Computed properties of ZrTiSe2Te2 (P-3m1)

ZrTiSe2Te2 was derived from HfPtSe2Te2 (P-3m1; itself made from PtSe2 by substitution) by replacing Hf by Zr, then replacing Pt by Ti.

Method
Structure relaxed by r2SCAN+rVV10 in the program VASP. Also run on that structure: the hybrid HSE06 (VASP) and LDA (GPAW). Relaxed separately: rev-vdW-DF2 (VASP).

Computing times, on virtual CPUs of a shared Intel Xeon server
Method | k-points | One run
r2SCAN+rVV10 (VASP) | 10×10×3 | not given
rev-vdW-DF2 (VASP) | 10×10×3 | not given
LDA (GPAW) | 10×10×3 | 2.7 min on 2 CPUs
v2-sregTM (VASP) | 10×10×3 | not given
HSE06 (VASP) | 10×10×4 | not given
One run is the wall time to compute the 6-atom cell from scratch, at fixed geometry with those k-points, plus any analysis of its bands, orbitals and charges, which differs between methods. HSE06 (VASP) takes its exact exchange from every second k-point along each axis.

HSE06 tends to make a metal's bands too wide and its moments too large, so a GGA is often nearer to measurement. The density of states is a broadened average over interpolated bands, and can be 20% or more from the value at the Fermi level itself.

Properties
Formation energy (eV/atom): r2SCAN+rVV10 gives −1.129, rev-vdW-DF2 gives −0.982
Volume per atom (Å³): r2SCAN+rVV10 gives 26.13, rev-vdW-DF2 gives 25.22
Density of states at E_F (states/eV per atom): r2SCAN+rVV10 gives 0.43, HSE06 gives 0.28, rev-vdW-DF2 gives 0.51, LDA gives 0.51

It has no band gap in r2SCAN+rVV10. It has none in HSE06 either.

Structure
The crystal is trigonal, P-3m1 (No. 164), with a = 3.759 Å, c = 12.808 Å. Its sites are Se 2d (2/3, 1/3, 0.3878); Te 2d (1/3, 2/3, 0.1469); Zr 1a (0, 0, 0); Ti 1b (0, 0, 1/2).